Magnetic moments of LiCr3O6 (P2)

The starting structure is that of NaCo3O6 (P2), with Co replaced by Cr, and Na replaced by Li.

VASP relaxed the atoms and the lattice in PBE+U, with PBE PAW potentials (Li_sv, O, Cr_pv), a 520 eV cutoff, Gaussian smearing of 0.05 eV, U = 3.7 eV on Cr d and 5×3×5 k-points along the computed cell's own vectors. r2SCAN was run once at that geometry, with no U, from the same starting spins. Its potential for Cr has the 3p shell in the core. The spins are collinear and spin–orbit coupling is left out, so no moment has an orbital part. An atom's moment is the part within a sphere round it, so the atoms' moments needn't add up to the cell's. In a test, such moments on V to Ni lay typically 0.2 to 0.4 μB from measured ordered moments. In a test, a search of spin orders like the one below ended with antiparallel spins for three in four known antiferromagnets, and with parallel ones for seven in eight ferromagnets.

Computing times, on virtual CPUs of a shared Intel Xeon server
Method | k-points | Work | Runs | Total CPU time
PBE+U (VASP) | 5×3×5 | 1 cell of 20 atoms, relaxed | 18 | 13 h
r2SCAN (VASP) | 5×3×5 | 1 cell of 20 atoms, fixed geometry | 1 | 55 min
A total includes any relaxation, mostly from another method's geometry, and further runs for band edges, spin states, other properties or references, whose cells and meshes can differ.

The PBE+U formation energy is against the pure elements, each relaxed by the same method but with no U on Cr. It includes the fitted corrections of Wang et al. (2021) that the Materials Project uses: −0.687 eV for each O and −1.999 eV for each Cr. In a test on known compounds, such values lay typically 0.05 eV per atom from measured enthalpies, and over 0.18 in one case of ten. It doesn't show whether the crystal is stable against other compounds.

The crystal is monoclinic (P2). Its 20-atom cell in fractional coordinates:
a, b, c = 5.16, 8.695, 5.308 Å; α, β, γ = 90°, 109.66°, 90°
Li 0 0.1691 0
Li 0.5 0.6622 0
O 0.2229 0.1595 0.6998
O 0.7259 0.6684 0.6984
O 0.7771 0.1595 0.3002
O 0.2741 0.6684 0.3016
O 0.7431 0.9943 0.703
O 0.2428 0.5125 0.704
O 0.7346 0.3368 0.6981
O 0.2366 0.8287 0.6982
O 0.2654 0.3368 0.3019
O 0.7634 0.8287 0.3018
O 0.2569 0.9943 0.297
O 0.7572 0.5125 0.296
Cr 0 0.6657 0.5
Cr 0.5 0.8374 0.5
Cr 0.5 0.498 0.5
Cr 0.5 0.1647 0.5
Cr 0 0.3367 0.5
Cr 0 0.9989 0.5

Spin moments in μB, in the same order of atoms:
PBE+U: 0.00 0.00 −0.08 −0.08 −0.08 −0.08 −0.06 −0.05 −0.08 −0.06 −0.08 −0.06 −0.06 −0.05 2.16 2.19 2.24 2.91 2.91 2.21
r2SCAN: 0.00 0.00 −0.07 −0.08 −0.07 −0.08 −0.07 −0.07 −0.07 −0.06 −0.07 −0.06 −0.07 −0.07 2.25 2.30 2.37 2.69 2.68 2.33

Net spin moment of the 20-atom cell: PBE+U gives 14.00 μB, r2SCAN gives 13.99 μB
Formation energy: PBE+U gives −2.104 eV/atom
Volume: PBE+U gives 11.21 Å³ per atom

In PBE+U the state given has parallel spins, and a gap at the computed k-points. Its spins started with sizes of 4 μB on Cr. The crystal was first relaxed from a start with parallel spins, and two other patterns of signs were then tried at that geometry. The first state is the one given. The nearest other had antiparallel spins that don't cancel, with a net moment of 6.00 μB for this cell, and lay 33 meV per atom of Cr above it. An order that wasn't tried may lie lower. The relaxation kept the symmetry of the atoms and their starting spins. Any distortions of under 0.02 Å were then averaged out.